Relaxed structures from a DFT study of P on Si's site in Si3N4 (P63/m); P relaxed off the site, like an interstitial beside a vacancy

They can include metastable forms, forms that only their symmetry keeps from distorting, and reference structures, such as a clean host or a free molecule. Many lattices were held, and may come from another functional.

A supercell with the defect (48 N, 1 P and 35 Si atoms, charge -1), relaxed in r2SCAN:
84
Lattice="3.8027 -6.5864 5.8111 -7.6053 0 5.8111 -3.8027 -6.5864 -5.8111" pbc="T T T"
N -2.786 -8.774 -2.175
N -6.263 -6.403 -2.163
N -2.391 -4.593 -2.203
N -4.789 -4.443 -0.776
N -0.967 -11.198 -0.674
Si -3.595 -9.248 -0.714
N -5.19 -8.557 -0.727
N -9.001 -6.796 -0.725
N -1.461 -6.78 -0.734
Si -6.202 -5.437 -0.728
Si -1.59 -5.071 -0.735
N -1.38 -1.955 -0.732
P -0.147 -11.897 0.726
N -7.607 -8.781 0.734
N -2.812 -8.74 0.727
N 0.007 -8.686 0.733
Si -6.016 -8.107 0.735
Si -1.336 -7.776 0.727
Si -8.991 -7.743 0.735
N -6.183 -6.381 0.729
N -2.416 -4.593 0.717
Si -4.008 -3.922 0.694
N -3.814 -2.207 0.718
Si -2.226 -1.528 0.719
N -0.963 -11.202 2.129
Si -2.485 -12.048 2.192
Si -5.404 -11.648 2.189
N -3.814 -10.964 2.192
Si -3.596 -9.243 2.171
N -5.191 -8.557 2.191
N -8.996 -6.799 2.192
N -1.472 -6.781 2.184
Si -6.2 -5.436 2.183
Si 1.392 -5.431 2.176
Si -9.137 -5.066 2.187
Si -1.597 -5.073 2.174
N -7.569 -4.381 2.171
N -4.801 -4.421 2.165
N -0.003 -4.391 2.176
Si -7.396 -2.655 2.177
Si 0.208 -2.678 2.18
N -1.376 -1.955 2.176
Si -0.191 -10.526 3.54
N -2.776 -8.78 3.626
N -0.018 -8.809 3.627
Si 1.572 -8.127 3.605
Si -1.383 -7.744 3.611
N -6.19 -6.379 3.638
N 1.332 -6.408 3.611
N -2.426 -4.596 3.632
Si -4.011 -3.909 3.628
N -6.585 -2.172 3.637
N -3.811 -2.198 3.617
Si -2.223 -1.529 3.633
Si -5.185 -1.155 3.633
N -6.204 -11.199 3.658
Si -7.801 -10.516 3.728
N -7.612 -8.797 3.653
Si -6.021 -8.114 3.66
Si -8.986 -7.748 3.655
Si -5.335 -11.65 5.086
N -3.768 -10.968 5.1
Si -3.591 -9.243 5.085
N -5.161 -8.547 5.09
N -1.425 -6.792 5.076
Si 1.315 -5.467 5.064
Si -6.208 -5.424 5.096
Si -1.606 -5.065 5.083
N -7.602 -4.388 5.078
N -4.813 -4.389 5.087
N -0.015 -4.38 5.078
Si -7.401 -2.671 5.086
N -6.182 -11.208 6.54
N -2.773 -8.76 6.537
Si -6.079 -8.115 6.539
Si -1.379 -7.736 6.532
N 1.26 -6.403 6.537
N -6.105 -6.34 6.538
N -2.435 -4.617 6.546
N -6.577 -2.196 6.54
Si -4.023 -3.912 6.57
N -5.162 -8.545 7.988
N -1.421 -6.788 7.993
N -4.806 -4.407 8.052

A supercell with the defect (120 N, 1 P and 89 Si atoms, charge -1), relaxed in r2SCAN:
210
Lattice="0 -13.1728 0 -11.408 -6.5864 0 0 0 -14.5277" pbc="T T T"
N -9.983 -17.791 -13.801
N -11.401 -15.282 -13.801
N -6.575 -15.343 -13.801
Si -9.884 -14.707 -13.801
Si -5.18 -14.322 -13.801
N -2.54 -12.985 -13.801
N -9.912 -12.93 -13.801
P -0.147 -11.893 -13.801
N -6.236 -11.201 -13.801
Si -7.822 -10.492 -13.801
N -10.376 -8.777 -13.801
N -7.603 -8.777 -13.801
N -2.808 -8.739 -13.801
Si -6.012 -8.105 -13.801
Si -1.33 -7.779 -13.801
Si -8.987 -7.739 -13.801
N -6.184 -6.38 -13.801
N -2.412 -4.595 -13.801
Si -3.999 -3.918 -13.801
N -3.809 -2.203 -13.801
Si -2.223 -1.523 -13.801
Si -7.397 -15.825 -12.352
N -8.967 -15.135 -12.35
Si -10.015 -12.016 -12.357
N -0.964 -11.197 -12.395
Si -11.198 -9.261 -12.352
Si -3.59 -9.246 -12.361
N -7.569 -4.379 -12.353
Si -9.138 -18.232 -12.343
N -5.223 -13.375 -12.343
Si -2.484 -12.046 -12.333
Si -5.405 -11.649 -12.345
N -11.406 -10.975 -12.342
N -8.622 -10.974 -12.337
N -3.816 -10.964 -12.335
N -5.185 -8.556 -12.344
N -8.992 -6.792 -12.342
N -1.458 -6.783 -12.339
Si -6.202 -5.432 -12.349
Si -1.59 -5.075 -12.347
N -4.8 -4.424 -12.347
N -1.374 -1.953 -12.349
Si -0.195 -10.521 -10.982
N -10.004 -17.786 -10.911
N -6.583 -15.35 -10.891
Si -9.825 -14.704 -10.92
Si -5.186 -14.328 -10.893
N -10.002 -12.971 -10.899
N -2.465 -12.99 -10.878
N -6.234 -11.202 -10.888
Si -7.816 -10.492 -10.889
N -10.392 -8.756 -10.895
N -7.603 -8.778 -10.879
N -2.78 -8.779 -10.898
N -0.009 -8.802 -10.899
Si -6.013 -8.104 -10.894
Si -8.986 -7.742 -10.893
Si -1.379 -7.747 -10.914
N -6.19 -6.378 -10.894
N -2.419 -4.599 -10.888
Si -4.007 -3.917 -10.893
N -3.81 -2.203 -10.895
Si -2.221 -1.528 -10.893
N -1.005 -11.016 -9.485
Si -9.198 -18.238 -9.447
Si -7.403 -15.844 -9.447
N -8.987 -15.144 -9.448
N -5.222 -13.381 -9.437
Si -10.027 -12.025 -9.449
Si -2.42 -12.02 -9.447
Si -5.394 -11.656 -9.439
N -11.406 -10.98 -9.438
N -8.626 -10.998 -9.439
N -3.804 -10.981 -9.433
Si -11.199 -9.264 -9.445
Si -3.59 -9.266 -9.447
N -5.174 -8.555 -9.441
N -9.016 -6.791 -9.44
N -1.412 -6.799 -9.446
Si -6.224 -5.43 -9.442
Si -1.589 -5.074 -9.445
N -7.604 -4.391 -9.441
N -4.818 -4.416 -9.44
N -1.375 -1.968 -9.442
N -10.037 -17.792 -7.994
N -6.593 -15.351 -7.989
Si -9.821 -14.697 -7.996
Si -5.19 -14.332 -7.989
N -9.999 -12.971 -7.99
N -2.389 -12.965 -7.988
N -6.232 -11.204 -7.987
Si -7.818 -10.5 -7.989
Si -0.216 -10.504 -8.013
N -10.391 -8.762 -7.99
N -7.606 -8.782 -7.986
N -2.784 -8.768 -7.991
N -0.004 -8.787 -7.993
Si -6.013 -8.106 -7.99
Si -8.989 -7.742 -7.99
Si -1.382 -7.746 -7.995
N -6.197 -6.381 -7.989
N -2.427 -4.621 -7.989
Si -4.01 -3.915 -7.99
N -3.804 -2.196 -7.989
Si -2.211 -1.517 -7.99
Si -9.205 -18.239 -6.537
Si -7.403 -15.848 -6.537
N -8.987 -15.146 -6.537
N -5.216 -13.382 -6.537
Si -10.028 -12.023 -6.537
Si -2.417 -12.016 -6.537
Si -5.395 -11.656 -6.537
N -8.626 -11 -6.537
N -3.804 -10.981 -6.537
N -1.015 -10.998 -6.537
Si -11.2 -9.264 -6.537
Si -3.591 -9.264 -6.537
N -5.176 -8.556 -6.537
N -9.019 -6.792 -6.537
N -1.411 -6.798 -6.537
Si -6.227 -5.431 -6.537
Si -1.591 -5.074 -6.537
N -7.61 -4.393 -6.537
N -4.822 -4.412 -6.537
N -0.001 -4.394 -6.537
N -1.376 -1.971 -6.537
N -10.037 -17.792 -5.08
N -6.593 -15.351 -5.085
Si -9.821 -14.697 -5.078
Si -5.19 -14.332 -5.084
N -9.999 -12.971 -5.084
N -2.389 -12.966 -5.086
N -6.232 -11.204 -5.087
Si -7.818 -10.5 -5.085
Si -0.216 -10.504 -5.061
N -10.391 -8.762 -5.085
N -7.606 -8.782 -5.087
N -2.784 -8.768 -5.084
N -0.004 -8.787 -5.081
Si -6.013 -8.106 -5.084
Si -8.989 -7.742 -5.084
Si -1.382 -7.746 -5.079
N -6.197 -6.381 -5.085
N -2.427 -4.621 -5.085
Si -4.01 -3.915 -5.084
N -3.804 -2.196 -5.085
Si -2.211 -1.517 -5.084
Si -9.198 -18.238 -3.627
Si -7.403 -15.844 -3.627
N -8.987 -15.144 -3.626
N -5.222 -13.381 -3.637
Si -10.027 -12.025 -3.625
Si -2.419 -12.02 -3.628
Si -5.394 -11.656 -3.635
N -11.406 -10.98 -3.637
N -8.626 -10.998 -3.635
N -3.804 -10.981 -3.641
N -1.005 -11.016 -3.589
Si -11.199 -9.264 -3.629
Si -3.59 -9.266 -3.627
N -5.174 -8.555 -3.633
N -9.016 -6.791 -3.634
N -1.412 -6.799 -3.628
Si -6.223 -5.43 -3.632
Si -1.589 -5.074 -3.629
N -7.604 -4.391 -3.633
N -4.818 -4.416 -3.634
N -1.375 -1.968 -3.632
N -10.004 -17.786 -2.162
N -6.583 -15.35 -2.183
Si -9.825 -14.704 -2.154
Si -5.186 -14.328 -2.181
N -10.002 -12.971 -2.175
N -2.465 -12.99 -2.196
N -6.234 -11.202 -2.186
Si -7.816 -10.492 -2.184
N -10.392 -8.756 -2.179
N -7.603 -8.778 -2.194
N -2.78 -8.779 -2.176
N -0.009 -8.802 -2.175
Si -6.013 -8.104 -2.18
Si -8.986 -7.742 -2.181
Si -1.379 -7.747 -2.16
N -6.19 -6.378 -2.18
N -2.419 -4.599 -2.186
Si -4.007 -3.917 -2.181
N -3.81 -2.203 -2.179
Si -2.221 -1.528 -2.181
Si -0.195 -10.521 -2.092
Si -9.138 -18.232 -0.731
Si -7.397 -15.825 -0.722
N -8.967 -15.135 -0.724
N -5.223 -13.375 -0.731
Si -10.015 -12.016 -0.717
Si -2.484 -12.046 -0.741
Si -5.405 -11.649 -0.729
N -0.964 -11.197 -0.678
N -11.406 -10.975 -0.732
N -8.622 -10.974 -0.737
N -3.816 -10.964 -0.739
Si -11.198 -9.261 -0.722
Si -3.59 -9.246 -0.714
N -5.185 -8.556 -0.73
N -8.993 -6.792 -0.732
N -1.458 -6.783 -0.735
Si -6.202 -5.432 -0.725
Si -1.59 -5.075 -0.727
N -7.569 -4.379 -0.72
N -4.8 -4.424 -0.727
N -1.374 -1.953 -0.725

A supercell with the defect (48 N, 1 P and 35 Si atoms, charge -1), relaxed in HSE06:
84
Lattice="3.7991 -6.5802 5.8041 -7.5982 0 5.8041 -3.7991 -6.5802 -5.8041" pbc="T T T"
N -2.782 -8.766 -2.172
N -6.258 -6.4 -2.159
N -2.39 -4.59 -2.2
N -4.786 -4.441 -0.776
N -0.964 -11.194 -0.671
Si -3.59 -9.24 -0.712
N -5.185 -8.552 -0.725
N -8.993 -6.791 -0.724
N -1.46 -6.773 -0.733
Si -6.198 -5.435 -0.726
Si -1.589 -5.065 -0.734
N -1.378 -1.956 -0.732
P -0.152 -11.892 0.725
N -7.601 -8.774 0.733
N -2.81 -8.73 0.727
N 0.007 -8.676 0.732
Si -6.011 -8.103 0.735
Si -1.334 -7.766 0.727
Si -8.982 -7.736 0.734
N -6.178 -6.378 0.728
N -2.415 -4.589 0.716
Si -4.007 -3.92 0.693
N -3.81 -2.207 0.717
Si -2.223 -1.531 0.718
N -0.959 -11.199 2.125
Si -2.482 -12.04 2.19
Si -5.398 -11.636 2.187
N -3.808 -10.955 2.19
Si -3.592 -9.235 2.169
N -5.187 -8.552 2.19
N -8.988 -6.793 2.19
N -1.471 -6.773 2.182
Si -6.196 -5.434 2.181
Si 1.389 -5.428 2.174
Si -9.13 -5.062 2.184
Si -1.595 -5.067 2.172
N -7.562 -4.379 2.168
N -4.798 -4.42 2.163
N -0.002 -4.388 2.174
Si -7.387 -2.655 2.174
Si 0.21 -2.678 2.179
N -1.374 -1.956 2.174
Si -0.193 -10.519 3.535
N -2.772 -8.771 3.622
N -0.019 -8.804 3.622
Si 1.57 -8.124 3.6
Si -1.379 -7.736 3.606
N -6.185 -6.376 3.634
N 1.33 -6.405 3.607
N -2.424 -4.592 3.628
Si -4.01 -3.907 3.624
N -6.577 -2.171 3.632
N -3.807 -2.198 3.613
Si -2.221 -1.531 3.629
Si -5.179 -1.154 3.628
N -6.199 -11.189 3.654
Si -7.795 -10.508 3.726
N -7.606 -8.791 3.65
Si -6.016 -8.11 3.656
Si -8.976 -7.741 3.651
Si -5.332 -11.64 5.081
N -3.765 -10.96 5.095
Si -3.586 -9.236 5.079
N -5.155 -8.54 5.084
N -1.421 -6.785 5.07
Si 1.314 -5.466 5.058
Si -6.204 -5.421 5.09
Si -1.603 -5.059 5.077
N -7.595 -4.385 5.072
N -4.81 -4.387 5.082
N -0.013 -4.377 5.073
Si -7.393 -2.671 5.08
N -6.181 -11.203 6.533
N -2.768 -8.752 6.53
Si -6.072 -8.109 6.532
Si -1.375 -7.729 6.524
N 1.262 -6.4 6.53
N -6.098 -6.335 6.531
N -2.433 -4.613 6.539
N -6.57 -2.195 6.533
Si -4.021 -3.909 6.563
N -5.156 -8.539 7.978
N -1.417 -6.782 7.983
N -4.803 -4.405 8.044

A supercell with the defect (48 N, 1 P and 35 Si atoms, charge -1), relaxed in PBEsol:
84
Lattice="3.8129 -6.6042 5.8211 -7.6259 0 5.8211 -3.8129 -6.6042 -5.8211" pbc="T T T"
N -2.782 -8.797 -2.177
N -6.289 -6.433 -2.164
N -2.403 -4.596 -2.205
N -4.811 -4.46 -0.778
N -0.975 -11.238 -0.674
Si -3.594 -9.274 -0.714
N -5.198 -8.59 -0.727
N -9.027 -6.804 -0.725
N -1.458 -6.791 -0.731
Si -6.227 -5.462 -0.728
Si -1.598 -5.075 -0.735
N -1.374 -1.966 -0.734
P -0.156 -11.953 0.727
N -7.631 -8.805 0.735
N -2.813 -8.757 0.729
N 0.004 -8.736 0.735
Si -6.03 -8.142 0.737
Si -9.01 -7.754 0.736
Si -1.33 -7.794 0.729
N -6.205 -6.411 0.731
N -2.428 -4.596 0.718
Si -4.031 -3.931 0.694
N -3.822 -2.213 0.721
Si -2.225 -1.545 0.721
N -0.969 -11.242 2.133
Si -2.497 -12.089 2.199
Si -5.421 -11.666 2.194
N -3.822 -10.993 2.197
Si -3.595 -9.268 2.176
N -5.201 -8.59 2.196
N -9.021 -6.807 2.197
N -1.47 -6.792 2.185
Si -6.225 -5.462 2.187
Si 1.387 -5.457 2.179
Si -9.168 -5.068 2.19
Si -1.604 -5.077 2.177
N -7.589 -4.394 2.174
N -4.824 -4.438 2.168
N -0.002 -4.404 2.18
Si -7.404 -2.665 2.18
Si 0.221 -2.689 2.186
N -1.37 -1.966 2.181
Si -0.204 -10.555 3.546
N -2.772 -8.801 3.633
N -0.018 -8.836 3.637
Si 1.58 -8.163 3.611
Si -1.376 -7.756 3.617
N -6.212 -6.409 3.645
N 1.326 -6.439 3.616
N -2.438 -4.6 3.638
Si -4.035 -3.92 3.634
N -6.591 -2.176 3.642
N -3.822 -2.206 3.623
Si -2.226 -1.546 3.64
Si -5.191 -1.148 3.639
N -6.227 -11.218 3.665
Si -7.834 -10.544 3.737
N -7.634 -8.822 3.658
Si -6.035 -8.149 3.667
Si -9.002 -7.76 3.662
Si -5.356 -11.669 5.097
N -3.777 -10.998 5.111
Si -3.589 -9.27 5.095
N -5.169 -8.58 5.101
N -1.423 -6.799 5.084
Si 1.313 -5.492 5.071
Si -6.234 -5.45 5.106
Si -1.613 -5.067 5.092
N -7.622 -4.401 5.086
N -4.837 -4.406 5.097
N -0.013 -4.392 5.088
Si -7.409 -2.682 5.094
N -2.767 -8.782 6.549
Si -1.372 -7.747 6.543
N -6.127 -6.372 6.549
N 1.268 -6.43 6.549
N -6.211 -11.226 6.553
Si -6.096 -8.154 6.551
N -2.448 -4.62 6.557
Si -4.048 -3.922 6.583
N -6.584 -2.202 6.552
N -5.17 -8.578 8
N -1.419 -6.795 8.006
N -4.83 -4.424 8.067
